Relaxed structures: Zr2Cu2GeSiSb2

In Zr2Cu2GeSiSb2, every Zr atom was replaced by Sc, Ti or Hf. Each began in the structure of Zr2Cu2GeSiSb2, and the atoms and the lattice relaxed within its symmetry.

Zr2Cu2GeSiSb2 (P-4m2), relaxed in PBEsol (our DFT code):
{"group": "P-4m2", "cell": {"a": 3.832, "c": 9.759}, "sites": [["Cu", "1a", 0, 0, 0], ["Cu", "1b", 0.5, 0.5, 0], ["Ge", "1c", 0.5, 0.5, 0.5], ["Sb", "2g", 0, 0.5, 0.8168], ["Si", "1d", 0, 0, 0.5], ["Zr", "2g", 0, 0.5, 0.2844]]}

Zr2Cu2GeSiSb2 (P-4m2), relaxed in LDA (Quantum ESPRESSO):
{"group": "P-4m2", "cell": {"a": 3.8, "c": 9.675}, "sites": [["Cu", "1a", 0, 0, 0], ["Cu", "1b", 0.5, 0.5, 0], ["Ge", "1c", 0.5, 0.5, 0.5], ["Sb", "2g", 0, 0.5, 0.8176], ["Si", "1d", 0, 0, 0.5], ["Zr", "2g", 0, 0.5, 0.2841]]}

Zr2Cu2GeSiSb2 (P-4m2), relaxed in r2SCAN-L (VASP):
{"group": "P-4m2", "cell": {"a": 3.841, "c": 10.15}, "sites": [["Cu", "1a", 0, 0, 0], ["Cu", "1b", 0.5, 0.5, 0], ["Ge", "1c", 0.5, 0.5, 0.5], ["Sb", "2g", 0, 0.5, 0.8185], ["Si", "1d", 0, 0, 0.5], ["Zr", "2g", 0, 0.5, 0.2908]]}

Zr2Cu2GeSiSb2 (P-4m2), relaxed in r2SCAN+SOC (our DFT code):
{"group": "P-4m2", "cell": {"a": 3.836, "c": 10.081}, "sites": [["Cu", "1a", 0, 0, 0], ["Cu", "1b", 0.5, 0.5, 0], ["Ge", "1c", 0.5, 0.5, 0.5], ["Sb", "2g", 0, 0.5, 0.8198], ["Si", "1d", 0, 0, 0.5], ["Zr", "2g", 0, 0.5, 0.2893]]}

Zr2Cu2GeSiSb2 (P-4m2), relaxed in HSE06 (our DFT code):
{"group": "P-4m2", "cell": {"a": 3.834, "c": 10.039}, "sites": [["Cu", "1a", 0, 0, 0], ["Cu", "1b", 0.5, 0.5, 0], ["Ge", "1c", 0.5, 0.5, 0.5], ["Sb", "2g", 0, 0.5, 0.8165], ["Si", "1d", 0, 0, 0.5], ["Zr", "2g", 0, 0.5, 0.2889]]}

Zr2Cu2GeSiSb2 (P-4m2), relaxed in WC (SIESTA):
{"group": "P-4m2", "cell": {"a": 3.854, "c": 9.854}, "sites": [["Cu", "1a", 0, 0, 0], ["Cu", "1b", 0.5, 0.5, 0], ["Ge", "1c", 0.5, 0.5, 0.5], ["Sb", "2g", 0, 0.5, 0.8158], ["Si", "1d", 0, 0, 0.5], ["Zr", "2g", 0, 0.5, 0.2857]]}

Sc2Cu2GeSiSb2 (P-4m2), relaxed in PBEsol (our DFT code):
{"group": "P-4m2", "cell": {"a": 3.92, "c": 9.226}, "sites": [["Cu", "1a", 0, 0, 0], ["Cu", "1b", 0.5, 0.5, 0], ["Ge", "1c", 0.5, 0.5, 0.5], ["Sb", "2g", 0, 0.5, 0.8127], ["Sc", "2g", 0, 0.5, 0.2723], ["Si", "1d", 0, 0, 0.5]]}

Sc2Cu2GeSiSb2 (P-4m2), relaxed in r2SCAN-L (VASP):
{"group": "P-4m2", "cell": {"a": 3.924, "c": 9.664}, "sites": [["Cu", "1a", 0, 0, 0], ["Cu", "1b", 0.5, 0.5, 0], ["Ge", "1c", 0.5, 0.5, 0.5], ["Sb", "2g", 0, 0.5, 0.8178], ["Sc", "2g", 0, 0.5, 0.2787], ["Si", "1d", 0, 0, 0.5]]}

Sc2Cu2GeSiSb2 (P-4m2), relaxed in r2SCAN+SOC (our DFT code):
{"group": "P-4m2", "cell": {"a": 3.92, "c": 9.6}, "sites": [["Cu", "1a", 0, 0, 0], ["Cu", "1b", 0.5, 0.5, 0], ["Ge", "1c", 0.5, 0.5, 0.5], ["Sb", "2g", 0, 0.5, 0.819], ["Sc", "2g", 0, 0.5, 0.2769], ["Si", "1d", 0, 0, 0.5]]}

Sc2Cu2GeSiSb2 (P-4m2), relaxed in HSE06 (our DFT code):
{"group": "P-4m2", "cell": {"a": 3.938, "c": 9.483}, "sites": [["Cu", "1a", 0, 0, 0], ["Cu", "1b", 0.5, 0.5, 0], ["Ge", "1c", 0.5, 0.5, 0.5], ["Sb", "2g", 0, 0.5, 0.8148], ["Sc", "2g", 0, 0.5, 0.2746], ["Si", "1d", 0, 0, 0.5]]}

Sc2Cu2GeSiSb2 (P-4m2), relaxed in WC (SIESTA):
{"group": "P-4m2", "cell": {"a": 3.953, "c": 9.261}, "sites": [["Cu", "1a", 0, 0, 0], ["Cu", "1b", 0.5, 0.5, 0], ["Ge", "1c", 0.5, 0.5, 0.5], ["Sb", "2g", 0, 0.5, 0.8114], ["Sc", "2g", 0, 0.5, 0.2718], ["Si", "1d", 0, 0, 0.5]]}

Ti2Cu2GeSiSb2 (P-4m2), relaxed in PBEsol (our DFT code):
{"group": "P-4m2", "cell": {"a": 3.705, "c": 9.541}, "sites": [["Cu", "1a", 0, 0, 0], ["Cu", "1b", 0.5, 0.5, 0], ["Ge", "1c", 0.5, 0.5, 0.5], ["Sb", "2g", 0, 0.5, 0.8043], ["Si", "1d", 0, 0, 0.5], ["Ti", "2g", 0, 0.5, 0.2921]]}

Ti2Cu2GeSiSb2 (P-4m2), relaxed in r2SCAN-L (VASP):
{"group": "P-4m2", "cell": {"a": 3.702, "c": 9.984}, "sites": [["Cu", "1a", 0, 0, 0], ["Cu", "1b", 0.5, 0.5, 0], ["Ge", "1c", 0.5, 0.5, 0.5], ["Sb", "2g", 0, 0.5, 0.8065], ["Si", "1d", 0, 0, 0.5], ["Ti", "2g", 0, 0.5, 0.2996]]}

Ti2Cu2GeSiSb2 (P-4m2), relaxed in r2SCAN+SOC (our DFT code):
{"group": "P-4m2", "cell": {"a": 3.698, "c": 9.898}, "sites": [["Cu", "1a", 0, 0, 0], ["Cu", "1b", 0.5, 0.5, 0], ["Ge", "1c", 0.5, 0.5, 0.5], ["Sb", "2g", 0, 0.5, 0.8075], ["Si", "1d", 0, 0, 0.5], ["Ti", "2g", 0, 0.5, 0.298]]}

Ti2Cu2GeSiSb2 (P-4m2), relaxed in HSE06 (our DFT code):
{"group": "P-4m2", "cell": {"a": 3.694, "c": 9.865}, "sites": [["Cu", "1a", 0, 0, 0], ["Cu", "1b", 0.5, 0.5, 0], ["Ge", "1c", 0.5, 0.5, 0.5], ["Sb", "2g", 0, 0.5, 0.8038], ["Si", "1d", 0, 0, 0.5], ["Ti", "2g", 0, 0.5, 0.2983]]}

Ti2Cu2GeSiSb2 (P-4m2), relaxed in WC (SIESTA):
{"group": "P-4m2", "cell": {"a": 3.732, "c": 9.587}, "sites": [["Cu", "1a", 0, 0, 0], ["Cu", "1b", 0.5, 0.5, 0], ["Ge", "1c", 0.5, 0.5, 0.5], ["Sb", "2g", 0, 0.5, 0.8031], ["Si", "1d", 0, 0, 0.5], ["Ti", "2g", 0, 0.5, 0.2921]]}

Hf2Cu2GeSiSb2 (P-4m2), relaxed in PBEsol (our DFT code):
{"group": "P-4m2", "cell": {"a": 3.804, "c": 9.81}, "sites": [["Cu", "1a", 0, 0, 0], ["Cu", "1b", 0.5, 0.5, 0], ["Ge", "1c", 0.5, 0.5, 0.5], ["Hf", "2g", 0, 0.5, 0.2885], ["Sb", "2g", 0, 0.5, 0.8151], ["Si", "1d", 0, 0, 0.5]]}

Hf2Cu2GeSiSb2 (P-4m2), relaxed in LDA (Quantum ESPRESSO):
{"group": "P-4m2", "cell": {"a": 3.77, "c": 9.708}, "sites": [["Cu", "1a", 0, 0, 0], ["Cu", "1b", 0.5, 0.5, 0], ["Ge", "1c", 0.5, 0.5, 0.5], ["Hf", "2g", 0, 0.5, 0.2879], ["Sb", "2g", 0, 0.5, 0.8157], ["Si", "1d", 0, 0, 0.5]]}

Hf2Cu2GeSiSb2 (P-4m2), relaxed in r2SCAN-L (VASP):
{"group": "P-4m2", "cell": {"a": 3.802, "c": 10.222}, "sites": [["Cu", "1a", 0, 0, 0], ["Cu", "1b", 0.5, 0.5, 0], ["Ge", "1c", 0.5, 0.5, 0.5], ["Hf", "2g", 0, 0.5, 0.2958], ["Sb", "2g", 0, 0.5, 0.8162], ["Si", "1d", 0, 0, 0.5]]}

Hf2Cu2GeSiSb2 (P-4m2), relaxed in r2SCAN+SOC (our DFT code):
{"group": "P-4m2", "cell": {"a": 3.798, "c": 10.136}, "sites": [["Cu", "1a", 0, 0, 0], ["Cu", "1b", 0.5, 0.5, 0], ["Ge", "1c", 0.5, 0.5, 0.5], ["Hf", "2g", 0, 0.5, 0.294], ["Sb", "2g", 0, 0.5, 0.8174], ["Si", "1d", 0, 0, 0.5]]}

Hf2Cu2GeSiSb2 (P-4m2), relaxed in HSE06 (our DFT code):
{"group": "P-4m2", "cell": {"a": 3.811, "c": 10.107}, "sites": [["Cu", "1a", 0, 0, 0], ["Cu", "1b", 0.5, 0.5, 0], ["Ge", "1c", 0.5, 0.5, 0.5], ["Hf", "2g", 0, 0.5, 0.2927], ["Sb", "2g", 0, 0.5, 0.8153], ["Si", "1d", 0, 0, 0.5]]}

Hf2Cu2GeSiSb2 (P-4m2), relaxed in WC (SIESTA):
{"group": "P-4m2", "cell": {"a": 3.813, "c": 9.943}, "sites": [["Cu", "1a", 0, 0, 0], ["Cu", "1b", 0.5, 0.5, 0], ["Ge", "1c", 0.5, 0.5, 0.5], ["Hf", "2g", 0, 0.5, 0.2909], ["Sb", "2g", 0, 0.5, 0.8138], ["Si", "1d", 0, 0, 0.5]]}

Ti2Cu2GeSiSb2 (P-4m2), held on the lattice of Zr2Cu2GeSiSb2, relaxed in r2SCAN (our DFT code):
{"group": "P-4m2", "cell": {"a": 3.836, "c": 10.08}, "sites": [["Cu", "1a", 0, 0, 0], ["Cu", "1b", 0.5, 0.5, 0], ["Ge", "1c", 0.5, 0.5, 0.5], ["Sb", "2g", 0, 0.5, 0.8099], ["Si", "1d", 0, 0, 0.5], ["Ti", "2g", 0, 0.5, 0.2993]]}

Ti2Cu2GeSiSb2 (P-4m2), held on the lattice of Zr2Cu2GeSiSb2, relaxed in PBEsol (our DFT code):
{"group": "P-4m2", "cell": {"a": 3.832, "c": 9.758}, "sites": [["Cu", "1a", 0, 0, 0], ["Cu", "1b", 0.5, 0.5, 0], ["Ge", "1c", 0.5, 0.5, 0.5], ["Sb", "2g", 0, 0.5, 0.8068], ["Si", "1d", 0, 0, 0.5], ["Ti", "2g", 0, 0.5, 0.2935]]}

Ti2Cu2GeSiSb2 (P-4m2), held on the lattice of Zr2Cu2GeSiSb2, relaxed in r2SCAN-L (VASP):
{"group": "P-4m2", "cell": {"a": 3.841, "c": 10.151}, "sites": [["Cu", "1a", 0, 0, 0], ["Cu", "1b", 0.5, 0.5, 0], ["Ge", "1c", 0.5, 0.5, 0.5], ["Sb", "2g", 0, 0.5, 0.8086], ["Si", "1d", 0, 0, 0.5], ["Ti", "2g", 0, 0.5, 0.3008]]}

Ti2Cu2GeSiSb2 (P-4m2), held on the lattice of Zr2Cu2GeSiSb2, relaxed in r2SCAN+SOC (our DFT code):
{"group": "P-4m2", "cell": {"a": 3.836, "c": 10.082}, "sites": [["Cu", "1a", 0, 0, 0], ["Cu", "1b", 0.5, 0.5, 0], ["Ge", "1c", 0.5, 0.5, 0.5], ["Sb", "2g", 0, 0.5, 0.81], ["Si", "1d", 0, 0, 0.5], ["Ti", "2g", 0, 0.5, 0.2994]]}

Ti2Cu2GeSiSb2 (P-4m2), held on the lattice of Zr2Cu2GeSiSb2, relaxed in HSE06 (our DFT code):
{"group": "P-4m2", "cell": {"a": 3.834, "c": 10.041}, "sites": [["Cu", "1a", 0, 0, 0], ["Cu", "1b", 0.5, 0.5, 0], ["Ge", "1c", 0.5, 0.5, 0.5], ["Sb", "2g", 0, 0.5, 0.8049], ["Si", "1d", 0, 0, 0.5], ["Ti", "2g", 0, 0.5, 0.2999]]}

Ti2Cu2GeSiSb2 (P-4m2), held on the lattice of Zr2Cu2GeSiSb2, relaxed in WC (SIESTA):
{"group": "P-4m2", "cell": {"a": 3.854, "c": 9.854}, "sites": [["Cu", "1a", 0, 0, 0], ["Cu", "1b", 0.5, 0.5, 0], ["Ge", "1c", 0.5, 0.5, 0.5], ["Sb", "2g", 0, 0.5, 0.8057], ["Si", "1d", 0, 0, 0.5], ["Ti", "2g", 0, 0.5, 0.2939]]}
